Crystal record: YNi4In (F-43m)

The starting structure is a calculated one from the Materials Cloud three-dimensional crystals database, as copied in the data set Massive Atomic Diversity.

How was it computed?
Structure relaxed by r2SCAN in a DFT program. Relaxed separately: the hybrid HSE06.

Computing times, on virtual CPUs of a shared Intel Xeon server
Method | k-points | One run
r2SCAN | 10×10×10 | 71 s on 1 CPU
r2SCAN+rVV10 | 10×10×10 | 2 min on 1 CPU
HSE06 | 8×8×8 | 86 s on 6 CPUs
One run is the wall time to compute the 6-atom cell from scratch, at fixed geometry with those k-points, plus any analysis of its bands, orbitals and charges, which differs between methods.

The properties listed below are for a state with no moment on Ni. The plasma energy is the unscreened one, from the bands' slopes on the Fermi surface, which was sampled on a fine grid of its own, and not on the k-mesh. It is not the plasmon's energy, which is shifted by transitions between bands. Among metals that have been measured, Drude fits to optical data mostly come within 10% of such values for simple and noble metals. They are up to about 40% lower for transition metals and their compounds, and lower still for strongly correlated ones. The product ρλ of resistivity and mean free path follows from the Fermi surface alone, which was sampled on a fine grid of its own, and not on the k-mesh. It assumes one mean free path λ for all electrons, and gives neither ρ nor λ by itself. The smaller it is, the less resistivity a thin film's or wire's surfaces add. As a guide to real films it is rough: among metals that have been measured, fits to resistivity against thickness match it for some, and are larger for most, at times tenfold. HSE06 tends to make a metal's bands too wide and its moments too large, so a GGA is often nearer to measurement.

Where are the atoms?
{"space_group": "F-43m (No. 216)", "abc_angstrom": [6.988, 6.988, 6.988], "angles": [90, 90, 90], "sites": [["Ni", "16e", 0.1238, 0.1238, 0.6238], ["Y", "4a", 0, 0, 0], ["In", "4c", 0.25, 0.25, 0.25]]}

What is known of its stability?
At 0 K, PBEsol in a DFT program finds no imaginary vibration in a supercell of 162 atoms.

What does the calculation predict?
Property | Method and value
Formation energy (eV/atom) | r2SCAN gives −0.367, HSE06 gives −0.344
Volume per atom (Å³) | r2SCAN gives 14.22, HSE06 gives 14.25
Drude plasma energy (mean over directions), in eV | r2SCAN gives 3.22
Resistivity times mean free path, ρλ (mean over directions), in 10⁻¹⁶ Ω m² | r2SCAN gives 14.0

It has no band gap in r2SCAN, and the states at the Fermi level are mainly Ni d. It has none in HSE06 either.